Relaxed structures: BaTi2O5

Biaxial strain was applied to BaTi2O5 in the (100) plane. Positive strain is tensile. The atoms and the rest of the lattice relaxed, so that the only stress is the imposed one.

BaTi2O5 (Pnma), relaxed in r2SCAN (VASP):
{"group": "Pnma", "cell": {"a": 10.279, "b": 3.925, "c": 10.93}, "sites": [["Ba", "4c", 0.0494, 0.25, 0.8245], ["O", "4c", 0.0127, 0.75, 0.65], ["O", "4c", 0.1, 0.25, 0.0753], ["O", "4c", 0.1724, 0.75, 0.4306], ["O", "4c", 0.1985, 0.25, 0.5828], ["O", "4c", 0.2348, 0.75, 0.7804], ["Ti", "4c", 0.1459, 0.25, 0.4077], ["Ti", "4c", 0.2317, 0.75, 0.6031]]}

BaTi2O5 (Pnma), relaxed in PBEsol (VASP):
{"group": "Pnma", "cell": {"a": 10.226, "b": 3.902, "c": 10.855}, "sites": [["Ba", "4c", 0.0509, 0.25, 0.8243], ["O", "4c", 0.0125, 0.75, 0.6507], ["O", "4c", 0.098, 0.25, 0.0761], ["O", "4c", 0.1735, 0.75, 0.4306], ["O", "4c", 0.1986, 0.25, 0.5845], ["O", "4c", 0.2337, 0.75, 0.7814], ["Ti", "4c", 0.146, 0.25, 0.4085], ["Ti", "4c", 0.2332, 0.75, 0.6037]]}

BaTi2O5 (Pnma), -0.75% biaxial strain in the (100) plane, relaxed in r2SCAN (VASP):
{"group": "Pnma", "cell": {"a": 10.386, "b": 3.895, "c": 10.848}, "sites": [["Ba", "4c", 0.0499, 0.25, 0.8249], ["O", "4c", 0.0119, 0.75, 0.651], ["O", "4c", 0.1015, 0.25, 0.075], ["O", "4c", 0.1714, 0.75, 0.4307], ["O", "4c", 0.1972, 0.25, 0.584], ["O", "4c", 0.2343, 0.75, 0.7815], ["Ti", "4c", 0.1449, 0.25, 0.4076], ["Ti", "4c", 0.2322, 0.75, 0.6039]]}

BaTi2O5 (Pnma), -0.75% biaxial strain in the (100) plane, relaxed in PBEsol (VASP):
{"group": "Pnma", "cell": {"a": 10.334, "b": 3.872, "c": 10.774}, "sites": [["Ba", "4c", 0.0514, 0.25, 0.8245], ["O", "4c", 0.0116, 0.75, 0.6516], ["O", "4c", 0.0993, 0.25, 0.0758], ["O", "4c", 0.1727, 0.75, 0.4309], ["O", "4c", 0.1973, 0.25, 0.5858], ["O", "4c", 0.2332, 0.75, 0.7825], ["Ti", "4c", 0.145, 0.25, 0.4085], ["Ti", "4c", 0.2339, 0.75, 0.6046]]}

BaTi2O5 (Pnma), +0.75% biaxial strain in the (100) plane, relaxed in r2SCAN (VASP):
{"group": "Pnma", "cell": {"a": 10.18, "b": 3.954, "c": 11.012}, "sites": [["Ba", "4c", 0.0487, 0.25, 0.8239], ["O", "4c", 0.0132, 0.75, 0.6488], ["O", "4c", 0.0984, 0.25, 0.0758], ["O", "4c", 0.1738, 0.75, 0.4305], ["O", "4c", 0.1999, 0.25, 0.5816], ["O", "4c", 0.2352, 0.75, 0.7794], ["Ti", "4c", 0.1472, 0.25, 0.4077], ["Ti", "4c", 0.2316, 0.75, 0.6022]]}

BaTi2O5 (Pnma), +0.75% biaxial strain in the (100) plane, relaxed in PBEsol (VASP):
{"group": "Pnma", "cell": {"a": 10.127, "b": 3.93, "c": 10.936}, "sites": [["Ba", "4c", 0.0504, 0.25, 0.8238], ["O", "4c", 0.013, 0.75, 0.6495], ["O", "4c", 0.0964, 0.25, 0.0767], ["O", "4c", 0.1749, 0.75, 0.4306], ["O", "4c", 0.1999, 0.25, 0.5833], ["O", "4c", 0.234, 0.75, 0.7803], ["Ti", "4c", 0.1473, 0.25, 0.4085], ["Ti", "4c", 0.2329, 0.75, 0.6028]]}

BaTi2O5 (Pnma), +1.5% biaxial strain in the (100) plane, relaxed in r2SCAN (VASP):
{"group": "Pnma", "cell": {"a": 10.09, "b": 3.984, "c": 11.094}, "sites": [["Ba", "4c", 0.0481, 0.25, 0.8232], ["O", "4c", 0.0135, 0.75, 0.6475], ["O", "4c", 0.0966, 0.25, 0.0766], ["O", "4c", 0.1754, 0.75, 0.4305], ["O", "4c", 0.2014, 0.25, 0.5805], ["O", "4c", 0.2356, 0.75, 0.7785], ["Ti", "4c", 0.1485, 0.25, 0.4079], ["Ti", "4c", 0.2317, 0.75, 0.6014]]}

BaTi2O5 (Pnma), +1.5% biaxial strain in the (100) plane, relaxed in PBEsol (VASP):
{"group": "Pnma", "cell": {"a": 10.034, "b": 3.959, "c": 11.018}, "sites": [["Ba", "4c", 0.0498, 0.25, 0.8231], ["O", "4c", 0.0134, 0.75, 0.6482], ["O", "4c", 0.0947, 0.25, 0.0775], ["O", "4c", 0.1764, 0.75, 0.4305], ["O", "4c", 0.2015, 0.25, 0.5822], ["O", "4c", 0.2344, 0.75, 0.7794], ["Ti", "4c", 0.1487, 0.25, 0.4086], ["Ti", "4c", 0.2329, 0.75, 0.602]]}

BaTi2O5 (Pnma), +1.5% biaxial strain in the (100) plane, other dimensions held, relaxed in r2SCAN (VASP):
{"group": "Pnma", "cell": {"a": 10.278, "b": 3.984, "c": 11.094}, "sites": [["Ba", "4c", 0.049, 0.25, 0.8228], ["O", "4c", 0.0105, 0.75, 0.6488], ["O", "4c", 0.0999, 0.25, 0.0767], ["O", "4c", 0.1754, 0.75, 0.4307], ["O", "4c", 0.1994, 0.25, 0.5803], ["O", "4c", 0.2344, 0.75, 0.7786], ["Ti", "4c", 0.1487, 0.25, 0.4069], ["Ti", "4c", 0.2316, 0.75, 0.6014]]}

BaTi2O5 (Pnma), +1.5% biaxial strain in the (100) plane, other dimensions held, relaxed in PBEsol (VASP):
{"group": "Pnma", "cell": {"a": 10.228, "b": 3.959, "c": 11.018}, "sites": [["Ba", "4c", 0.0507, 0.25, 0.8225], ["O", "4c", 0.0101, 0.75, 0.6494], ["O", "4c", 0.0978, 0.25, 0.0776], ["O", "4c", 0.1767, 0.75, 0.4306], ["O", "4c", 0.1997, 0.25, 0.5819], ["O", "4c", 0.2332, 0.75, 0.7793], ["Ti", "4c", 0.149, 0.25, 0.4076], ["Ti", "4c", 0.2331, 0.75, 0.6018]]}
